Relaxed structures: WMoS2Se2

In WMoS2Se2, one S atom in 8 (next to 1 Mo and 2 W) was replaced by F or I. All runs used one cell of 24 atoms, in which the atoms and the lattice relaxed.

WMoS2Se2 (Pmm2), relaxed in sX-LDA (VASP):
{"group": "Pmm2", "cell": {"a": 3.194, "b": 12.687, "c": 5.532}, "sites": [["Mo", "1b", 0, 0.5, 0.6677], ["Mo", "1c", 0.5, 0, 0.8326], ["S", "2g", 0, 0.38, 0.3328], ["S", "2h", 0.5, 0.3799, 0.834], ["Se", "2g", 0, 0.1311, 0.6668], ["Se", "2h", 0.5, 0.131, 0.1664], ["W", "1a", 0, 0, 0.334], ["W", "1d", 0.5, 0.5, 0.1657]]}

F substituting for S (next to 1 Mo and 2 W) in WMoS2Se2 (Pmm2), 1 in 8, spin-polarized, relaxed in r2SCAN+rVV10 (our DFT code):
24
Lattice="6.4453 0 0 3.2227 -0.0091 -5.6126 0 12.7414 0.0226" pbc="T T T"
Se 4.838 1.685 -4.67
Se 8.053 1.685 -4.67
W 4.851 6.316 -4.678
W 8.039 6.316 -4.678
Se 4.833 11.056 -4.643
Se 8.058 11.056 -4.643
F 6.445 4.992 -4.091
S 3.223 7.846 -3.766
W 3.223 0.003 -3.725
W 6.445 -0.002 -3.724
S 3.223 4.796 -3.725
S 6.445 7.821 -3.689
Se 3.223 1.691 -1.862
Se 6.445 1.692 -1.867
Mo 3.223 6.339 -1.843
Se 3.223 11.06 -1.837
Se 6.445 11.056 -1.834
Mo 6.445 6.429 -1.741
Mo 1.611 0.006 -0.929
Mo 4.834 0.006 -0.929
S 1.595 4.81 -0.938
S 4.85 4.81 -0.938
S 1.637 7.917 -0.853
S 4.809 7.917 -0.853

F substituting for S (next to 1 Mo and 2 W) in WMoS2Se2 (Pmm2), 1 in 8, spin-polarized, relaxed in rVV10 (our DFT code):
24
Lattice="6.5383 0 0 3.2692 -0.0078 -5.6949 0 12.7443 0.02" pbc="T T T"
W 4.919 6.316 -4.752
W 8.158 6.316 -4.752
Se 4.908 1.721 -4.734
Se 8.169 1.721 -4.734
Se 4.903 11.029 -4.711
Se 8.174 11.029 -4.711
F 6.538 4.962 -4.16
W 3.269 0.006 -3.776
W 6.538 0.001 -3.775
S 3.269 4.777 -3.781
S 3.269 7.868 -3.826
S 6.538 7.837 -3.749
Se 3.269 1.724 -1.885
Se 6.538 1.727 -1.89
Mo 3.269 6.344 -1.872
Se 3.269 11.033 -1.863
Se 6.538 11.03 -1.86
Mo 6.538 6.429 -1.774
S 1.616 4.793 -0.959
S 4.923 4.793 -0.959
Mo 1.634 0.008 -0.938
Mo 4.904 0.008 -0.938
S 1.657 7.938 -0.871
S 4.882 7.938 -0.871

F substituting for S (next to 1 Mo and 2 W) in WMoS2Se2 (Pmm2), 1 in 8, spin-polarized, relaxed in sX-LDA (VASP):
24
Lattice="6.3744 0 0 3.1872 -0.0081 -5.5395 0 12.6524 0.02" pbc="T T T"
Se 4.784 1.658 -4.608
Se 7.965 1.658 -4.608
W 4.8 6.276 -4.616
W 7.948 6.276 -4.616
Se 4.78 10.985 -4.584
Se 7.969 10.985 -4.584
F 6.374 4.984 -4.033
W 3.187 -0.001 -3.678
W 6.374 -0.006 -3.677
S 3.187 4.77 -3.684
S 3.187 7.787 -3.725
S 6.374 7.776 -3.642
Se 3.187 1.665 -1.837
Se 6.374 1.663 -1.84
Mo 3.187 6.294 -1.83
Se 3.187 10.989 -1.814
Se 6.374 10.986 -1.812
Mo 6.374 6.39 -1.72
Mo 1.593 0.002 -0.915
Mo 4.781 0.002 -0.915
S 1.581 4.781 -0.926
S 4.793 4.781 -0.926
S 1.626 7.862 -0.842
S 4.748 7.862 -0.842

I substituting for S (next to 1 Mo and 2 W) in WMoS2Se2 (Pmm2), 1 in 8, relaxed in r2SCAN+rVV10 (our DFT code):
24
Lattice="6.5204 0 0 3.2602 0.0016 -5.6448 0 13.058 -0.0041" pbc="T T T"
W 4.841 6.641 -4.753
W 8.2 6.641 -4.753
Se 4.881 1.612 -4.705
Se 8.16 1.612 -4.705
Se 4.893 11.324 -4.704
Se 8.147 11.324 -4.704
I 6.52 4.615 -3.78
S 3.26 5.11 -3.784
S 6.52 8.079 -3.762
S 3.26 8.176 -3.779
W 3.26 12.995 -3.754
W 6.52 13.005 -3.758
Se 3.26 1.626 -1.879
Se 6.52 1.616 -1.868
Mo 3.26 6.628 -1.884
Se 3.26 11.316 -1.882
Se 6.52 11.32 -1.886
Mo 6.52 6.641 -1.8
S 1.634 5.094 -0.94
S 4.886 5.094 -0.94
S 1.635 8.185 -0.935
S 4.886 8.185 -0.935
Mo 1.634 12.996 -0.95
Mo 4.887 12.996 -0.95

I substituting for S (next to 1 Mo and 2 W) in WMoS2Se2 (Pmm2), 1 in 8, relaxed in rVV10 (our DFT code):
24
Lattice="6.6133 0 0 3.3067 0.0011 -5.7254 0 13.0911 -0.0029" pbc="T T T"
Se 4.949 1.639 -4.775
Se 8.278 1.639 -4.775
W 4.912 6.664 -4.821
W 8.315 6.664 -4.821
Se 4.964 11.321 -4.771
Se 8.263 11.321 -4.771
I 6.613 4.596 -3.832
S 3.307 5.11 -3.838
S 6.613 8.118 -3.813
S 3.307 8.219 -3.832
W 3.307 13.023 -3.805
W 6.613 13.035 -3.81
Se 6.613 1.644 -1.893
Se 3.307 1.658 -1.906
Mo 3.307 6.649 -1.909
Se 3.307 11.312 -1.907
Se 6.613 11.318 -1.911
Mo 6.613 6.664 -1.823
S 1.658 5.093 -0.953
S 4.955 5.093 -0.953
Mo 1.658 13.026 -0.964
Mo 4.955 13.026 -0.964
S 1.659 8.229 -0.949
S 4.954 8.229 -0.949
